Crystal record: SnSi7GeC (Cm)

This crystal was modelled from SnSi8C (Cm; itself made from Si by substitution) by replacing 12.5% of the Si by Ge in an ordered pattern.

r2SCAN: meta-GGA DFT (our DFT code), gave the structure
PBEsol: plane-wave DFT (our DFT code), relaxed for itself

Computing times, on virtual CPUs of a shared AMD EPYC server
Method | k-points | One run
r2SCAN (our DFT code) | 8×6×8 | 2.8 min on 1 CPU
PBEsol (our DFT code) | 8×6×8 | 1.9 min on 1 CPU
r2SCAN+SOC (our DFT code) | 8×6×8 | 3.7 min on 2 CPUs
mBEEF (VASP) | 8×6×8 | not given
HSE06 (our DFT code) | 8×6×8 | 1.9 min on 8 CPUs
One run is the wall time to compute the 10-atom cell from scratch, at fixed geometry with those k-points, plus any analysis of its bands, orbitals and charges, which differs between methods.

The formation energy's elemental references include diamond-cubic C. The hardness isn't simulated, but is estimated as 0.151 times the shear modulus, by Teter's empirical rule. In tests on known covalent crystals, that was typically within 20% of the measured hardness, and at times 50% off. It leaves out the hardening of real samples by alloying, dopants and other defects.

{"space_group": "Cm (No. 8)", "abc_angstrom": [19.852, 3.749, 5.369], "angles": [90, 105.45, 90], "sites": [["C", "2a", 0.9111, 0, 0.6654], ["Ge", "2a", 0.3073, 0, 0.0048], ["Si", "2a", 0.1942, 0, 0.7098], ["Si", "2a", 0.4926, 0, 0.2514], ["Si", "2a", 0.4081, 0, 0.8444], ["Si", "2a", 0.6963, 0, 0.4577], ["Si", "2a", 0.5956, 0, 0.1134], ["Si", "2a", 0.0926, 0, 0.8532], ["Si", "2a", 0.9878, 0, 0.5113], ["Sn", "2a", 0.8144, 0, 0.3386]]}

At 0 K, PBEsol finds no imaginary vibration at the zone centre. In r2SCAN it is unstable against its elements.

Property | Method and value
Formation energy (eV/atom) | r2SCAN gives 0.195, PBEsol gives 0.185
Volume per atom (Å³) | r2SCAN gives 19.26, PBEsol gives 19.05
Bulk modulus (GPa) | r2SCAN gives 95, PBEsol gives 93
Vickers hardness estimate (GPa) | r2SCAN gives 9.7, PBEsol gives 8.2

It has no band gap in r2SCAN. It has none in HSE06 either. The machine-learned potential MACE-MPA-0 disagrees on the Vickers hardness estimate, giving 5.2 GPa.